Relaxed structures: AlB3N4

Hydrostatic pressure was applied to AlB3N4. The atoms and the lattice relaxed at each pressure.

AlB3N4 (P-4m2), relaxed in BLYP (Quantum ESPRESSO):
{"group": "P-4m2", "cell": {"a": 2.704, "c": 7.863}, "sites": [["Al", "1c", 0.5, 0.5, 0.5], ["B", "1b", 0.5, 0.5, 0], ["B", "2e", 0, 0, 0.229], ["N", "2g", 0, 0.5, 0.342], ["N", "2g", 0, 0.5, 0.886]]}

AlB3N4 (P-4m2), at 3 GPa, relaxed in r2SCAN (VASP):
{"group": "P-4m2", "cell": {"a": 2.662, "c": 7.744}, "sites": [["Al", "1c", 0.5, 0.5, 0.5], ["B", "1b", 0.5, 0.5, 0], ["B", "2e", 0, 0, 0.2289], ["N", "2g", 0, 0.5, 0.3419], ["N", "2g", 0, 0.5, 0.8861]]}

AlB3N4 (P-4m2), at 3 GPa, relaxed in PBEsol (VASP):
{"group": "P-4m2", "cell": {"a": 2.657, "c": 7.752}, "sites": [["Al", "1c", 0.5, 0.5, 0.5], ["B", "1b", 0.5, 0.5, 0], ["B", "2e", 0, 0, 0.2281], ["N", "2g", 0, 0.5, 0.3403], ["N", "2g", 0, 0.5, 0.8865]]}

AlB3N4 (P-4m2), at 3 GPa, relaxed in BLYP (Quantum ESPRESSO):
{"group": "P-4m2", "cell": {"a": 2.695, "c": 7.839}, "sites": [["Al", "1c", 0.5, 0.5, 0.5], ["B", "1b", 0.5, 0.5, 0], ["B", "2e", 0, 0, 0.229], ["N", "2g", 0, 0.5, 0.3419], ["N", "2g", 0, 0.5, 0.886]]}

AlB3N4 (P-4m2), at 6 GPa, relaxed in r2SCAN (VASP):
{"group": "P-4m2", "cell": {"a": 2.654, "c": 7.724}, "sites": [["Al", "1c", 0.5, 0.5, 0.5], ["B", "1b", 0.5, 0.5, 0], ["B", "2e", 0, 0, 0.2288], ["N", "2g", 0, 0.5, 0.3418], ["N", "2g", 0, 0.5, 0.8861]]}

AlB3N4 (P-4m2), at 6 GPa, relaxed in PBEsol (VASP):
{"group": "P-4m2", "cell": {"a": 2.649, "c": 7.731}, "sites": [["Al", "1c", 0.5, 0.5, 0.5], ["B", "1b", 0.5, 0.5, 0], ["B", "2e", 0, 0, 0.2281], ["N", "2g", 0, 0.5, 0.3402], ["N", "2g", 0, 0.5, 0.8866]]}

AlB3N4 (P-4m2), at 6 GPa, relaxed in BLYP (Quantum ESPRESSO):
{"group": "P-4m2", "cell": {"a": 2.686, "c": 7.815}, "sites": [["Al", "1c", 0.5, 0.5, 0.5], ["B", "1b", 0.5, 0.5, 0], ["B", "2e", 0, 0, 0.2289], ["N", "2g", 0, 0.5, 0.3417], ["N", "2g", 0, 0.5, 0.8861]]}

AlB3N4 (P-4m2), at 12 GPa, relaxed in r2SCAN (VASP):
{"group": "P-4m2", "cell": {"a": 2.639, "c": 7.685}, "sites": [["Al", "1c", 0.5, 0.5, 0.5], ["B", "1b", 0.5, 0.5, 0], ["B", "2e", 0, 0, 0.2287], ["N", "2g", 0, 0.5, 0.3417], ["N", "2g", 0, 0.5, 0.8862]]}

AlB3N4 (P-4m2), at 12 GPa, relaxed in PBEsol (VASP):
{"group": "P-4m2", "cell": {"a": 2.633, "c": 7.691}, "sites": [["Al", "1c", 0.5, 0.5, 0.5], ["B", "1b", 0.5, 0.5, 0], ["B", "2e", 0, 0, 0.228], ["N", "2g", 0, 0.5, 0.3401], ["N", "2g", 0, 0.5, 0.8866]]}

AlB3N4 (P-4m2), at 12 GPa, relaxed in BLYP (Quantum ESPRESSO):
{"group": "P-4m2", "cell": {"a": 2.668, "c": 7.771}, "sites": [["Al", "1c", 0.5, 0.5, 0.5], ["B", "1b", 0.5, 0.5, 0], ["B", "2e", 0, 0, 0.2288], ["N", "2g", 0, 0.5, 0.3415], ["N", "2g", 0, 0.5, 0.8861]]}
